Crystal record: SnGeSb2 (R3m)

This crystal was derived from PbGeSb2 (R3m; itself made from GaSb by substitution) by replacing Pb by Sn.

How was it computed?
Structure relaxed by PBEsol in the program VASP. Relaxed separately: the machine-learned potential PET-OMat-S and LAK (VASP).

Computing times, on virtual CPUs of a shared server
Method | k-points | One run
PBEsol (VASP) | 9×9×9 | 2 min on 1 CPU
LAK (VASP) | 9×9×9 | 4.6 min on 6 CPUs
PET-OMat-S | n/a | under 1 s on 1 CPU
One run is the wall time to compute the 4-atom cell from scratch, at fixed geometry with those k-points, plus any analysis of its bands, orbitals and charges, which differs between methods.

The density of states is a broadened average over interpolated bands, and can be 20% or more from the value at the Fermi level itself. The Fermi velocity is from interpolated bands, which at times puts it 10 to 20% too low.

What does the calculation predict?
Formation energy (eV/atom): PBEsol gives 0.175, PET-OMat-S gives 0.153
Volume per atom (Å³): PBEsol gives 31.32, PET-OMat-S gives 33.09, LAK gives 35.84
Bulk modulus (GPa): PET-OMat-S gives 18
Density of states at E_F (states/eV per atom): PBEsol gives 0.36, LAK gives 0.40
Highest phonon at Γ (cm⁻¹): PET-OMat-S gives 170
Mean Fermi velocity (10⁵ m/s): PBEsol gives 7.2, LAK gives 8.1

It has no band gap in PBEsol.

What is known of its stability?
At 0 K, local-orbital PBE in the program CP2K finds no imaginary vibration at the zone centre. In PBEsol it is unstable against its elements.

Where are the atoms?
{"space_group": "R3m (No. 160, hexagonal axes)", "abc_angstrom": [4.846, 4.846, 18.481], "angles": [90, 90, 120], "sites": [["Ge", "3a", 0, 0, 0.0249], ["Sb", "3a", 0, 0, 0.3466], ["Sb", "3a", 0, 0, 0.8783], ["Sn", "3a", 0, 0, 0.5003]]}